Relaxed structures: PbCO2Cl

Films of PbCO2Cl with (110) faces were cut to different thicknesses. Each has the bulk's composition, and bare surfaces. The in-plane lattice was held at the bulk's, and all atoms relaxed.

The (110) surface of PbCO2Cl (C2/m), 4.1 Å film, relaxed in HSE06:
10
Lattice="9.6221 -0.0015 0 -0.2978 4.241 0 0 0 15.3868" pbc="T T F"
Cl 3.654 3.024 6.448
O 8.379 1.486 6.641
O 0.892 0.921 6.787
C -0.095 1.598 7.128
Pb 6.778 3.241 7.31
Pb 2.843 1.009 8.077
C 0.095 2.654 8.258
O 8.729 3.33 8.6
O 1.242 2.764 8.745
Cl 5.968 1.227 8.939

The (110) surface of PbCO2Cl (C2/m), 4.1 Å film, relaxed in PBEsol:
10
Lattice="9.371 0.0004 0 -0.2893 4.1413 0 0 0 15.3868" pbc="T T F"
Cl 3.558 2.931 6.446
O 8.128 1.45 6.612
O 0.895 0.852 6.785
C -0.091 1.55 7.125
Pb 6.553 3.255 7.25
Pb 2.818 0.897 8.137
C 0.091 2.602 8.261
O 8.477 3.3 8.602
O 1.243 2.702 8.775
Cl 5.813 1.221 8.941

The (110) surface of PbCO2Cl (C2/m), 4.1 Å film, relaxed in r2SCAN:
10
Lattice="9.474 0.0039 0 -0.2909 4.1742 0 0 0 15.3868" pbc="T T F"
Cl 3.535 2.988 6.546
O 8.292 1.457 6.563
O 0.939 0.865 6.846
C -0.062 1.56 7.126
Pb 6.663 3.245 7.145
Pb 2.813 0.945 8.242
C 0.064 2.625 8.26
O 8.536 3.324 8.541
Cl 5.941 1.201 8.841
O 1.184 2.732 8.823

The (110) surface of PbCO2Cl (C2/m), 8.3 Å film, relaxed in HSE06:
20
Lattice="9.6221 -0.0015 0 -0.2978 4.241 0 0 0 19.5283" pbc="T T F"
O 8.351 1.492 6.338
Cl 3.549 3.075 6.572
O 0.836 0.923 6.731
C 9.444 1.606 6.944
Pb 6.67 3.202 6.889
C -0.099 2.675 8.073
Pb 2.678 1.06 8.225
O 8.487 3.321 8.349
Cl 6.036 1.173 8.629
O 0.998 2.818 8.643
O 8.921 1.444 10.885
Cl 3.883 3.089 10.899
O 1.431 0.94 11.179
Pb 7.241 3.202 11.304
C 0.395 1.588 11.456
Pb 3.248 1.059 12.639
C 0.475 2.656 12.584
O 9.083 3.339 12.797
Cl 6.37 1.187 12.957
O 1.568 2.77 13.19

The (110) surface of PbCO2Cl (C2/m), 8.3 Å film, relaxed in PBEsol:
20
Lattice="9.371 0.0004 0 -0.2893 4.1413 0 0 0 19.5283" pbc="T T F"
O 8.093 1.426 6.403
Cl 3.471 2.979 6.67
O 0.834 0.835 6.826
Pb 6.447 3.222 6.902
C 9.193 1.54 7.029
C -0.103 2.612 8.152
Pb 2.657 0.931 8.397
O 8.227 3.272 8.436
Cl 5.864 1.143 8.71
O 0.998 2.755 8.738
O 8.662 1.408 10.79
Cl 3.797 3.021 10.818
O 1.433 0.891 11.093
Pb 7.004 3.232 11.132
C 0.393 1.551 11.376
C 0.468 2.623 12.499
Pb 3.214 0.942 12.626
O 8.827 3.328 12.703
Cl 6.19 1.184 12.859
O 1.568 2.737 13.125

The (110) surface of PbCO2Cl (C2/m), 8.3 Å film, relaxed in r2SCAN:
20
Lattice="9.474 0.0039 0 -0.2909 4.1742 0 0 0 19.5283" pbc="T T F"
O 8.217 1.443 6.391
Cl 3.497 3.009 6.654
O 0.847 0.855 6.827
Pb 6.554 3.225 6.87
C 9.309 1.559 7.019
C -0.101 2.633 8.141
Pb 2.67 0.959 8.382
O 8.331 3.296 8.403
Cl 5.953 1.149 8.676
O 0.99 2.778 8.735
O 8.778 1.423 10.794
Cl 3.815 3.051 10.853
O 1.437 0.904 11.126
Pb 7.098 3.242 11.146
C 0.395 1.563 11.387
C 0.46 2.642 12.509
Pb 3.215 0.976 12.658
O 8.922 3.345 12.701
Cl 6.272 1.191 12.875
O 1.551 2.757 13.138

The (110) surface of PbCO2Cl (C2/m), 12.4 Å film, relaxed in HSE06:
30
Lattice="9.6221 -0.0015 0 -0.2978 4.241 0 0 0 23.6698" pbc="T T F"
O 8.329 1.512 6.221
Cl 3.519 3.106 6.535
O 0.809 0.947 6.655
Pb 6.639 3.215 6.742
C 9.414 1.629 6.845
C -0.15 2.702 7.97
Pb 2.636 1.093 8.196
O 8.427 3.345 8.23
Cl 6.006 1.189 8.5
O 0.935 2.851 8.558
O 8.813 1.44 10.678
Cl 3.834 3.095 10.827
Pb 7.112 3.169 11.036
O 1.319 0.952 11.054
C 0.274 1.598 11.278
C 0.319 2.677 12.392
Pb 3.104 1.104 12.634
O 8.897 3.321 12.616
Cl 6.381 1.178 12.843
O 1.403 2.833 12.992
O 9.281 1.422 15.111
Cl 4.21 3.084 15.169
O 1.788 0.928 15.44
Pb 7.58 3.18 15.474
C 0.743 1.572 15.7
C 0.802 2.644 16.825
Pb 3.577 1.058 16.928
O -0.215 3.327 17.015
Cl 6.697 1.166 17.135
O 1.887 2.761 17.449

The (110) surface of PbCO2Cl (C2/m), 12.4 Å film, relaxed in PBEsol:
30
Lattice="9.371 0.0004 0 -0.2893 4.1413 0 0 0 23.6698" pbc="T T F"
O 8.073 1.429 6.357
Cl 3.446 2.996 6.714
O 0.809 0.844 6.825
Pb 6.418 3.225 6.817
C 9.164 1.547 7.002
C -0.155 2.622 8.122
O 8.164 3.279 8.385
Pb 2.617 0.948 8.452
Cl 5.831 1.137 8.645
O 0.931 2.77 8.73
O 8.542 1.385 10.677
Cl 3.752 3.021 10.818
Pb 6.876 3.211 10.948
O 1.312 0.883 11.058
C 0.265 1.544 11.284
C 0.314 2.631 12.386
O 8.638 3.292 12.612
Pb 3.074 0.964 12.722
Cl 6.198 1.154 12.852
O 1.408 2.79 12.993
O 9.019 1.404 14.94
Cl 4.119 3.037 15.025
Pb 7.333 3.226 15.218
O 1.786 0.896 15.284
C 0.734 1.552 15.548
C 0.786 2.628 16.668
O -0.23 3.33 16.845
Pb 3.532 0.95 16.852
Cl 6.504 1.179 16.956
O 1.877 2.746 17.313

The (110) surface of PbCO2Cl (C2/m), 12.4 Å film, relaxed in r2SCAN:
30
Lattice="9.474 0.0039 0 -0.2909 4.1742 0 0 0 23.6698" pbc="T T F"
O 8.193 1.452 6.328
Cl 3.469 3.028 6.668
O 0.817 0.868 6.806
Pb 6.522 3.232 6.771
C 9.276 1.571 6.974
C -0.154 2.647 8.094
O 8.267 3.305 8.339
Pb 2.631 0.981 8.41
Cl 5.919 1.148 8.594
O 0.922 2.796 8.707
O 8.656 1.406 10.675
Cl 3.778 3.047 10.817
Pb 6.981 3.229 10.951
O 1.314 0.898 11.066
C 0.27 1.558 11.283
C 0.317 2.649 12.387
O 8.747 3.313 12.604
Pb 3.08 0.983 12.719
Cl 6.283 1.165 12.852
O 1.405 2.806 12.995
O 9.138 1.415 14.963
Cl 4.142 3.063 15.076
O 1.794 0.906 15.33
Pb 7.43 3.231 15.26
C 0.741 1.561 15.576
C 0.785 2.641 16.696
Pb 3.539 0.979 16.898
O -0.23 3.339 16.864
Cl 6.592 1.184 17.001
O 1.868 2.76 17.342

The (110) surface of PbCO2Cl (C2/m), 16.6 Å film, relaxed in HSE06:
40
Lattice="9.6221 -0.0015 0 -0.2978 4.241 0 0 0 27.8114" pbc="T T F"
O 8.331 1.544 6.134
Cl 3.517 3.143 6.479
O 0.809 0.982 6.584
Pb 6.637 3.244 6.643
C 9.412 1.663 6.765
C -0.159 2.736 7.89
Pb 2.629 1.131 8.144
O 8.414 3.377 8.143
Cl 6.003 1.218 8.407
O 0.92 2.887 8.485
O 8.79 1.462 10.57
Cl 3.816 3.117 10.761
Pb 7.089 3.19 10.898
O 1.294 0.98 10.972
C 0.247 1.622 11.181
C 0.278 2.704 12.292
O 8.849 3.345 12.504
Pb 3.069 1.14 12.599
Cl 6.357 1.201 12.74
O 1.353 2.864 12.904
O 9.161 1.42 14.908
Cl 4.157 3.083 15.071
Pb 7.444 3.144 15.213
O 1.664 0.94 15.307
C 0.613 1.582 15.519
C 0.644 2.663 16.63
O 9.219 3.304 16.839
Pb 3.424 1.094 16.913
Cl 6.697 1.168 17.05
O 1.723 2.822 17.241
O -0.029 1.398 19.326
Cl 4.51 3.066 19.404
O 2.099 0.907 19.668
Pb 7.884 3.153 19.668
C 1.05 1.549 19.921
C 1.101 2.622 21.046
Pb 3.876 1.04 21.168
O 0.082 3.304 21.227
Cl 6.996 1.141 21.333
O 2.182 2.74 21.677

The (110) surface of PbCO2Cl (C2/m), 16.6 Å film, relaxed in PBEsol:
40
Lattice="9.371 0.0004 0 -0.2893 4.1413 0 0 0 27.8114" pbc="T T F"
O 8.062 1.436 6.341
Cl 3.432 3.007 6.732
O 0.795 0.852 6.827
Pb 6.402 3.231 6.786
C 9.15 1.555 6.994
C -0.178 2.631 8.112
O 8.137 3.287 8.367
Pb 2.598 0.96 8.478
Cl 5.814 1.141 8.621
O 0.902 2.782 8.73
O 8.509 1.386 10.645
Cl 3.724 3.025 10.83
Pb 6.843 3.217 10.877
O 1.278 0.891 11.055
C 0.228 1.548 11.264
C 0.262 2.637 12.363
O 8.577 3.294 12.577
Pb 3.032 0.977 12.774
Cl 6.162 1.15 12.816
O 1.346 2.801 12.983
O 8.894 1.384 14.828
Cl 4.077 3.036 14.995
Pb 7.207 3.209 15.038
O 1.662 0.891 15.235
C 0.606 1.548 15.448
C 0.641 2.637 16.548
O 8.961 3.295 16.757
Pb 3.396 0.969 16.934
Cl 6.516 1.16 16.982
O 1.73 2.799 17.166
O -0.034 1.403 19.082
Cl 4.426 3.045 19.191
Pb 7.642 3.226 19.333
O 2.103 0.898 19.444
C 1.046 1.554 19.699
C 1.09 2.631 20.817
Pb 3.838 0.955 21.025
O 0.073 3.333 20.984
Cl 6.807 1.179 21.079
O 2.178 2.75 21.47

The (110) surface of PbCO2Cl (C2/m), 16.6 Å film, relaxed in r2SCAN:
40
Lattice="9.474 0.0039 0 -0.2909 4.1742 0 0 0 27.8114" pbc="T T F"
O 8.189 1.473 6.295
Cl 3.463 3.052 6.668
Pb 6.513 3.252 6.723
O 0.811 0.892 6.79
C 9.269 1.593 6.948
C -0.17 2.671 8.067
O 8.247 3.327 8.305
Pb 2.62 1.007 8.417
Cl 5.909 1.165 8.551
O 0.901 2.822 8.689
O 8.625 1.415 10.626
Cl 3.754 3.058 10.805
Pb 6.955 3.246 10.862
O 1.282 0.914 11.042
C 0.236 1.571 11.244
C 0.269 2.663 12.347
O 8.69 3.321 12.555
Pb 3.044 1.004 12.748
Cl 6.25 1.167 12.797
O 1.347 2.823 12.967
O 9.007 1.4 14.844
Cl 4.103 3.056 15.015
Pb 7.309 3.219 15.064
O 1.663 0.902 15.257
C 0.611 1.556 15.464
C 0.644 2.648 16.567
O 9.072 3.308 16.769
Pb 3.399 0.976 16.95
Cl 6.6 1.165 17.006
O 1.728 2.807 17.186
O -0.021 1.397 19.122
Cl 4.445 3.057 19.26
Pb 7.733 3.216 19.394
O 2.107 0.896 19.507
C 1.049 1.548 19.744
C 1.084 2.63 20.863
O 0.069 3.327 21.021
Pb 3.84 0.971 21.088
Cl 6.89 1.171 21.143
O 2.164 2.75 21.517
